Relaxed structures: Sn2SSe

In a sheet of Sn2SSe, a fraction x of the S atoms was replaced by Te. Every composition used one cell of 16 atoms with 4 of these sites, and the atoms and the in-plane lattice relaxed.

A sheet of Sn2SSe, relaxed in LDA (VASP):
16
Lattice="8.2414 0 0 0 8.2414 0 0 0 15.8872" pbc="T T F"
Se 2.06 0 6.621
Se 6.181 0 6.621
Sn 0 2.06 6.585
Sn 4.121 2.06 6.585
Se 2.06 4.121 6.621
Se 6.181 4.121 6.621
Sn 0 6.181 6.585
Sn 4.121 6.181 6.585
S 0 2.06 9.137
S 4.121 2.06 9.137
S 0 6.181 9.137
S 4.121 6.181 9.137
Sn 2.06 0 9.294
Sn 6.181 0 9.294
Sn 2.06 4.121 9.294
Sn 6.181 4.121 9.294

A sheet of Sn8TeS3Se4, unstable to distortion according to a learned potential, relaxed in LDA (VASP):
16
Lattice="8.3414 0 0 0 8.3414 0 0 0 15.8598" pbc="T T F"
Sn 4.171 6.256 6.432
Se 2.081 0.004 6.579
Se 6.26 0.004 6.579
Sn 4.171 2.085 6.598
Se 2.081 4.167 6.579
Se 6.26 4.167 6.579
Sn 0 6.256 6.598
Sn 0 2.085 6.652
S 4.171 6.256 8.978
S 4.171 2.085 9.142
S 0 6.256 9.142
Sn 2.174 4.26 9.25
Sn 6.167 4.26 9.25
Sn 2.174 8.253 9.25
Sn 6.167 8.253 9.25
Te 0 2.085 9.545

A sheet of Sn4TeSSe2, relaxed in LDA (VASP):
16
Lattice="8.4712 0 0 0 8.4713 0 0 0 15.9052" pbc="T T F"
Se 2.118 0 6.539
Se 6.353 0 6.539
Se 2.118 4.236 6.539
Se 6.353 4.236 6.539
Sn 0 2.118 6.608
Sn 4.236 2.118 6.61
Sn 0 6.353 6.61
Sn 4.236 6.353 6.608
S 4.236 2.118 9.149
S 0 6.353 9.149
Sn 2.118 0 9.206
Sn 6.353 0 9.206
Sn 2.118 4.236 9.206
Sn 6.353 4.236 9.206
Te 0 2.118 9.522
Te 4.236 6.353 9.522

A sheet of Sn8Te3SSe4, unstable to distortion according to a learned potential, relaxed in LDA (VASP):
16
Lattice="8.5445 0 0 0 8.5445 0 0 0 15.9506" pbc="T T F"
Sn 4.272 6.408 6.538
Se 2.132 0.004 6.551
Se 6.412 0.004 6.551
Sn 0 2.136 6.632
Sn 4.272 2.136 6.618
Se 2.132 4.269 6.551
Se 6.412 4.269 6.551
Sn 0 6.408 6.618
S 4.272 6.408 9.083
Sn 2.227 4.363 9.218
Sn 6.317 4.363 9.218
Sn 2.227 8.453 9.218
Sn 6.317 8.453 9.218
Te 0 2.136 9.51
Te 4.272 2.136 9.521
Te 0 6.408 9.521

A sheet of Sn2TeSe, relaxed in LDA (VASP):
16
Lattice="8.6437 0 0 0 8.6437 0 0 0 15.9959" pbc="T T F"
Se 2.161 0 6.544
Se 6.483 0 6.544
Se 2.161 4.322 6.544
Se 6.483 4.322 6.544
Sn 0 2.161 6.607
Sn 4.322 2.161 6.607
Sn 0 6.483 6.607
Sn 4.322 6.483 6.607
Sn 2.161 0 9.213
Sn 6.483 0 9.213
Sn 2.161 4.322 9.213
Sn 6.483 4.322 9.213
Te 0 2.161 9.503
Te 4.322 2.161 9.503
Te 0 6.483 9.503
Te 4.322 6.483 9.503
